YAgS2 (P-421m)

The starting structure is a calculated one from the Open Quantum Materials Database.

HSE06: hybrid DFT (our DFT code), gave the structure
r2SCAN: meta-GGA DFT (our DFT code), relaxed for itself
PET-MAD-S 1.6: machine-learned potential, relaxed for itself
TASK: meta-GGA DFT (GPAW), at the HSE06 geometry

Computing times, on virtual CPUs of a shared AMD EPYC server
Method | k-points | One run
HSE06 (our DFT code) | 4×4×6 | 1.7 min on 2 CPUs
r2SCAN (our DFT code) | 4×4×6 | 38 s on 1 CPU
TASK (GPAW) | 4×4×6 | not given
r2SCAN+rVV10 (VASP) | 4×4×6 | not given
HSE12s (our DFT code) | 3×3×4 | 73 s on 1 CPU
PET-MAD-S 1.6 | n/a | under 1 s on 1 CPU
One run is the wall time to compute the 8-atom cell from scratch, at fixed geometry with those k-points, plus any analysis of its bands, orbitals and charges, which differs between methods. Semilocal runs correct the energies, forces and stresses of HSE12s (our DFT code) for a coarse k-mesh, and a single run's time leaves them out.

The formation energy's elemental references include the S8 molecule. TASK is a meta-GGA for band gaps, whose exchange depends strongly on the kinetic energy density, with LDA correlation.

Property | Method and value
Band gap (eV) | HSE06 gives 2.23, r2SCAN gives 1.63, TASK gives 2.24
Formation energy (eV/atom) | HSE06 gives −1.546, r2SCAN gives −1.593, PET-MAD-S 1.6 gives −1.602
Volume per atom (Å³) | HSE06 gives 21.93, r2SCAN gives 21.92, PET-MAD-S 1.6 gives 21.93
Bulk modulus (GPa) | PET-MAD-S 1.6 gives 70
Harmonic-mean electron mass (m_e) | r2SCAN gives 0.479, TASK gives 0.485
Harmonic-mean hole mass (m_e) | r2SCAN gives 0.67, TASK gives 0.72
Shear modulus (GPa) | PET-MAD-S 1.6 gives 33
Debye temperature from elasticity (K) | PET-MAD-S 1.6 gives 307

In HSE06 the gap is direct. Local-orbital LDA in the program CP2K disagrees on the volume per atom, giving 20.26 Å³.

At 0 K, HSE06 finds no imaginary vibration at the zone centre.

Tetragonal, P-421m (No. 113), with a = 6.546 Å, c = 4.093 Å
S 4e (0.200, 0.700, 0.264)
Y 2c (1/2, 0, 0.233)
Ag 2a (0, 0, 0)

Y has 6 S at 2.75 to 2.78 Å; Ag has 4 S at 2.60 Å.